Y5ScIn2O2 (Amm2)

This crystal was modelled from Y3GaO (Cmcm) by replacing 16.7% of the Y by Sc in an ordered pattern, then replacing Ga by In.

How was it computed?
Structure relaxed by PBEsol in our DFT code. Also run on that structure: r2SCAN (VASP). Relaxed separately: the hybrid HSE06 (our DFT code) and the machine-learned potential MACE-MPA-0.

Computing times, on virtual CPUs of a shared AMD EPYC server
Method | k-points | One run
PBEsol (our DFT code) | 9×9×4 | 1.8 min on 1 CPU
r2SCAN (VASP) | 9×9×4 | not given
HISS (our DFT code) | 5×5×2 | 72 s on 2 CPUs
HSE06 (our DFT code) | 9×9×4 | 69 s on 12 CPUs
MACE-MPA-0 | n/a | under 1 s on 1 CPU
One run is the wall time to compute the 10-atom cell from scratch, at fixed geometry with those k-points, plus any analysis of its bands, orbitals and charges, which differs between methods.

HSE06 tends to make a metal's bands too wide and its moments too large, so a GGA is often nearer to measurement. The density of states is a broadened average over interpolated bands, and can be 20% or more from the value at the Fermi level itself.

Where are the atoms?
data_Y5ScIn2O2
_symmetry_space_group_name_H-M 'Amm2'
_symmetry_Int_Tables_number 38
_cell_length_a 9.442
_cell_length_b 3.591
_cell_length_c 12.463
_cell_angle_alpha 90
_cell_angle_beta 90
_cell_angle_gamma 90
loop_
_atom_site_label
_atom_site_fract_x
_atom_site_fract_y
_atom_site_fract_z
O1 0.2597 0 0.0013
In1 0.5 0 0.7386
In2 0 0 0.2539
Sc1 0.5 0 0.042
Y1 0 0 0.9588
Y2 0.2991 0 0.378
Y3 0.2121 0 0.6241

What does the calculation predict?
Property | Method and value
Formation energy (eV/atom) | PBEsol gives −1.463, HSE06 gives −1.475
Volume per atom (Å³) | PBEsol gives 21.13, HSE06 gives 21.92, MACE-MPA-0 gives 22.04
Bulk modulus (GPa) | MACE-MPA-0 gives 67
Density of states at E_F (states/eV per atom) | PBEsol gives 0.76, HSE06 gives 0.52, r2SCAN gives 0.68

It has no band gap in PBEsol, and the states at the Fermi level are mainly Y d. It has none in HSE06 either.

What is known of its stability?
At 0 K, MACE-MPA-0 finds no imaginary vibration in a supercell of 40 atoms.